Zn7S2Se2Te3 (C2/m)

Zn7S2Se2Te3 was built from Pb7S2Se2Te3 (C2/m; itself made from PbS by substitution) by replacing Pb by Zn.

Method
VASP relaxed the cell in r2SCAN, with PBE PAW potentials (S, Zn, Se, Te), a 450 eV cutoff, Gaussian smearing of 0.1 eV. A copy was also relaxed with PBEsol (VASP) and the machine-learned potential PET-OMat-S.

Computing times, on virtual CPUs of a shared Intel Xeon server
Method | k-points | One run
r2SCAN (VASP) | 9×9×4 | 6.8 min on 16 CPUs
PBEsol (VASP) | 9×9×4 | 3 min on 8 CPUs
HSE06 (VASP) | 5×5×2 | 52 min on 16 CPUs
PET-OMat-S | n/a | under 1 s on 1 CPU
One run is the wall time to compute the 14-atom cell from scratch, at fixed geometry with those k-points, plus any analysis of its bands, orbitals and charges, which differs between methods.

A machine-learned potential finds that this structure, once disturbed, distorts and gains at least 106 meV per atom. The formation energy's elemental references include the S8 molecule. The density of states is a broadened average over interpolated bands, and can be 20% or more from the value at the Fermi level itself.

Structure
Monoclinic, C2/m (No. 12), with a = 17.253 Å, b = 3.753 Å, c = 9.610 Å, β = 113.4°
S 4i (0.8514, 0, 0.060)
Se 4i (0.5556, 0, 0.201)
Te 4i (0.2795, 0, 0.348), 2c (0, 0, 1/2)
Zn 2a (0, 0, 0), 4i (0.7243, 0, 0.116), 4i (0.4255, 0, 0.257), 4i (0.1352, 0, 0.405)

Properties
Property | r2SCAN | PBEsol | PET-OMat-S
Formation energy (eV/atom) | −0.415 | −0.320 | −0.315
Volume per atom (Å³) | 20.40 | 19.67 | 21.07
Density of states within 0.4 eV of E_F (states/eV per atom) | 0.18 | 0.23 | n/a

It has no band gap in r2SCAN.

Stability
At 0 K, PET-OMat-S finds it unstable, with imaginary vibration at the zone centre (down to 83i cm⁻¹).